Relaxed structures: NiAu2Zn3

The outermost plane of Au on both faces of a (101) film of NiAu2Zn3 was replaced by Pd, Ag or Pt. The film has 18 atoms in its cell. They relaxed, at the in-plane lattice that an earlier step gave it.

A (101) film of NiAu2Zn3, about 9 Å thick (on the ordered crystal's own axes), relaxed in PBEsol:
18
Lattice="9.8292 0 0 0 2.9992 0 0 0 20.773" pbc="T T F"
Au 6.173 0 6.697
Zn 0.455 1.5 6.721
Zn 4.155 1.5 7.393
Ni 8.682 0 7.662
Au 2.129 0 8.125
Zn 7.042 1.5 8.66
Zn 9.69 1.5 9.289
Au 5.09 0 9.718
Ni 8 0 10.387
Zn 3.085 1.5 10.387
Au 1.08 0 11.055
Zn 6.309 1.5 11.484
Zn 8.957 1.5 12.113
Au 4.041 0 12.648
Ni 7.318 0 13.111
Zn 2.014 1.5 13.38
Au 9.826 0 14.076
Zn 5.714 1.5 14.052

A (101) film of NiAu2Zn3, about 9 Å thick (on the ordered crystal's own axes), relaxed in r2SCAN:
18
Lattice="9.8292 0 0 0 2.9992 0 0 0 20.773" pbc="T T F"
Zn 0.101 1.5 6.446
Au 5.979 0 6.754
Zn 3.931 1.5 7.343
Ni 8.532 0 7.631
Au 1.842 0 7.78
Zn 6.954 1.5 8.699
Zn 9.641 1.5 9.179
Au 5.081 0 9.86
Ni 8 0 10.387
Zn 3.085 1.5 10.387
Au 1.089 0 10.913
Zn 6.358 1.5 11.594
Zn 9.045 1.5 12.074
Au 4.328 0 12.993
Ni 7.467 0 13.142
Zn 2.239 1.5 13.43
Au 0.191 0 14.019
Zn 6.069 1.5 14.327

A (101) film of NiAu2Zn3, about 9 Å thick (on the ordered crystal's own axes), with Pd for the outermost Au, relaxed in PBEsol:
18
Lattice="9.8292 0 0 0 2.9992 0 0 0 20.3801" pbc="T T F"
Pd 6.263 0 6.578
Zn 0.534 1.5 6.647
Zn 4.275 1.5 7.021
Ni 8.784 0 7.607
Au 2.288 0 7.92
Zn 7.08 1.5 8.432
Zn 9.796 1.5 9.239
Au 5.031 0 9.316
Ni 8 0 10.19
Zn 3.085 1.5 10.19
Au 1.139 0 11.064
Zn 6.203 1.5 11.141
Zn 8.919 1.5 11.948
Au 3.882 0 12.46
Ni 7.215 0 12.773
Zn 1.895 1.5 13.359
Zn 5.636 1.5 13.733
Pd 9.736 0 13.802

A (101) film of NiAu2Zn3, about 9 Å thick (on the ordered crystal's own axes), with Pd for the outermost Au, relaxed in r2SCAN:
18
Lattice="9.8292 0 0 0 2.9992 0 0 0 20.3801" pbc="T T F"
Pd 6.435 0 6.435
Zn 0.652 1.5 6.687
Zn 4.475 1.5 6.885
Ni 8.842 0 7.56
Au 2.513 0 7.773
Zn 7.098 1.5 8.376
Zn 9.748 1.5 9.227
Au 5.062 0 9.366
Ni 8 0 10.19
Zn 3.085 1.5 10.19
Au 1.108 0 11.014
Zn 6.251 1.5 11.154
Zn 8.901 1.5 12.004
Au 3.657 0 12.607
Ni 7.157 0 12.821
Zn 1.695 1.5 13.496
Zn 5.518 1.5 13.693
Pd 9.564 0 13.945

A (101) film of NiAu2Zn3, about 9 Å thick (on the ordered crystal's own axes), with Ag for the outermost Au, relaxed in PBEsol:
18
Lattice="9.8292 0 0 0 2.9992 0 0 0 20.3801" pbc="T T F"
Ag 6.159 0 6.479
Zn 0.377 1.5 6.49
Zn 4.093 1.5 7.252
Ni 8.677 0 7.52
Au 2.032 0 7.919
Zn 7.039 1.5 8.464
Zn 9.714 1.5 9.128
Au 5.076 0 9.46
Ni 8 0 10.19
Zn 3.085 1.5 10.19
Au 1.094 0 10.92
Zn 6.285 1.5 11.252
Zn 8.96 1.5 11.916
Au 4.138 0 12.461
Ni 7.322 0 12.86
Zn 2.077 1.5 13.128
Ag 0.011 0 13.901
Zn 5.793 1.5 13.89

A (101) film of NiAu2Zn3, about 9 Å thick (on the ordered crystal's own axes), with Ag for the outermost Au, relaxed in r2SCAN:
18
Lattice="9.8292 0 0 0 2.9992 0 0 0 20.3801" pbc="T T F"
Zn 0.162 1.5 6.309
Ag 6.084 0 6.468
Zn 3.992 1.5 7.226
Ni 8.615 0 7.507
Au 1.883 0 7.665
Zn 7.001 1.5 8.478
Zn 9.711 1.5 9.072
Au 5.059 0 9.51
Ni 8 0 10.19
Zn 3.085 1.5 10.19
Au 1.111 0 10.87
Zn 6.288 1.5 11.308
Zn 8.998 1.5 11.903
Au 4.287 0 12.715
Ni 7.384 0 12.873
Zn 2.178 1.5 13.154
Ag 0.086 0 13.912
Zn 6.008 1.5 14.071

A (101) film of NiAu2Zn3, about 9 Å thick (on the ordered crystal's own axes), with Pt for the outermost Au, relaxed in PBEsol:
18
Lattice="9.8292 0 0 0 2.9992 0 0 0 20.3801" pbc="T T F"
Pt 6.36 0 6.543
Zn 0.682 1.5 6.726
Zn 4.386 1.5 6.911
Ni 8.794 0 7.463
Au 2.485 0 7.905
Zn 7.094 1.5 8.43
Zn 9.702 1.5 9.166
Au 5.083 0 9.451
Ni 8 0 10.19
Zn 3.085 1.5 10.19
Au 1.087 0 10.929
Zn 6.297 1.5 11.214
Zn 8.905 1.5 11.95
Au 3.685 0 12.475
Ni 7.205 0 12.917
Zn 1.784 1.5 13.469
Zn 5.488 1.5 13.655
Pt 9.639 0 13.837

A (101) film of NiAu2Zn3, about 9 Å thick (on the ordered crystal's own axes), with Pt for the outermost Au, relaxed in r2SCAN:
18
Lattice="9.8292 0 0 0 2.9992 0 0 0 20.3801" pbc="T T F"
Pt 6.499 0 6.415
Zn 4.524 1.5 6.66
Zn 0.81 1.5 6.771
Ni 8.871 0 7.412
Au 2.708 0 7.779
Zn 7.107 1.5 8.363
Zn 9.657 1.5 9.146
Au 5.117 0 9.498
Ni 8 0 10.19
Zn 3.085 1.5 10.19
Au 1.053 0 10.882
Zn 6.342 1.5 11.234
Zn 8.892 1.5 12.017
Au 3.462 0 12.601
Ni 7.128 0 12.968
Zn 5.36 1.5 13.609
Zn 1.646 1.5 13.72
Pt 9.5 0 13.965
